Relaxed structures: Hf3TiCN3

In Hf3TiCN3, every Ti atom was replaced by V, Zr or Nb. Each began in the structure of Hf3TiCN3, and the atoms and the lattice relaxed within its symmetry.

Hf3TiCN3 (I4mm), relaxed in r2SCAN:
{"group": "I4mm", "cell": {"a": 4.499, "c": 9.001}, "sites": [["C", "2a", 0, 0, 0.252], ["Hf", "2a", 0, 0, 0.0062], ["Hf", "4b", 0, 0.5, 0.2511], ["N", "2a", 0, 0, 0.7501], ["N", "4b", 0, 0.5, 0.4999], ["Ti", "2a", 0, 0, 0.4896]]}

Hf3TiCN3 (I4mm), relaxed in PBEsol:
{"group": "I4mm", "cell": {"a": 4.473, "c": 8.937}, "sites": [["C", "2a", 0, 0, 0.253], ["Hf", "2a", 0, 0, 0.0051], ["Hf", "4b", 0, 0.5, 0.2509], ["N", "2a", 0, 0, 0.7489], ["N", "4b", 0, 0.5, 0.5], ["Ti", "2a", 0, 0, 0.4913]]}

Hf3VCN3 (I4mm), spin-polarized, not the ground state, relaxed in r2SCAN:
{"group": "I4mm", "cell": {"a": 4.513, "c": 8.96}, "sites": [["C", "2a", 0, 0, 0.2488], ["Hf", "2a", 0, 0, 0.0043], ["Hf", "4b", 0, 0.5, 0.2508], ["N", "2a", 0, 0, 0.7518], ["N", "4b", 0, 0.5, 0.0005], ["V", "2a", 0, 0, 0.4924]]}

Hf3VCN3 (I4mm), spin-polarized, not the ground state, relaxed in PBEsol:
{"group": "I4mm", "cell": {"a": 4.461, "c": 8.891}, "sites": [["C", "2a", 0, 0, 0.2531], ["Hf", "2a", 0, 0, 0.0065], ["Hf", "4b", 0, 0.5, 0.2518], ["N", "2a", 0, 0, 0.7504], ["N", "4b", 0, 0.5, 0.0005], ["V", "2a", 0, 0, 0.4852]]}

Hf3ZrCN3 (I4mm), relaxed in r2SCAN:
{"group": "I4mm", "cell": {"a": 4.567, "c": 9.164}, "sites": [["C", "2a", 0, 0, 0.2471], ["Hf", "2a", 0, 0, 0.0054], ["Hf", "4b", 0, 0.5, 0.2501], ["N", "2a", 0, 0, 0.7538], ["N", "4b", 0, 0.5, 0.4995], ["Zr", "2a", 0, 0, 0.4947]]}

Hf3ZrCN3 (I4mm), relaxed in PBEsol:
{"group": "I4mm", "cell": {"a": 4.539, "c": 9.103}, "sites": [["C", "2a", 0, 0, 0.2475], ["Hf", "2a", 0, 0, 0.004], ["Hf", "4b", 0, 0.5, 0.25], ["N", "2a", 0, 0, 0.7532], ["N", "4b", 0, 0.5, 0.4996], ["Zr", "2a", 0, 0, 0.4961]]}

Hf3NbCN3 (I4mm), relaxed in PBEsol:
{"group": "I4mm", "cell": {"a": 4.496, "c": 9.02}, "sites": [["C", "2a", 0, 0, 0.2476], ["Hf", "2a", 0, 0, 0.0063], ["Hf", "4b", 0, 0.5, 0.2512], ["N", "2a", 0, 0, 0.7541], ["N", "4b", 0, 0.5, 0.4998], ["Nb", "2a", 0, 0, 0.4901]]}

Hf3ZrCN3 (I4mm), held on the lattice of Hf3TiCN3, relaxed in r2SCAN:
{"group": "I4mm", "cell": {"a": 4.499, "c": 9.002}, "sites": [["C", "2a", 0, 0, 0.2473], ["Hf", "2a", 0, 0, 0.0043], ["Hf", "4b", 0, 0.5, 0.25], ["N", "2a", 0, 0, 0.7534], ["N", "4b", 0, 0.5, 0.4996], ["Zr", "2a", 0, 0, 0.4959]]}

Hf3ZrCN3 (I4mm), held on the lattice of Hf3TiCN3, relaxed in PBEsol:
{"group": "I4mm", "cell": {"a": 4.473, "c": 8.937}, "sites": [["C", "2a", 0, 0, 0.2478], ["Hf", "2a", 0, 0, 0.0031], ["Hf", "4b", 0, 0.5, 0.25], ["N", "2a", 0, 0, 0.7529], ["N", "4b", 0, 0.5, 0.4996], ["Zr", "2a", 0, 0, 0.4972]]}
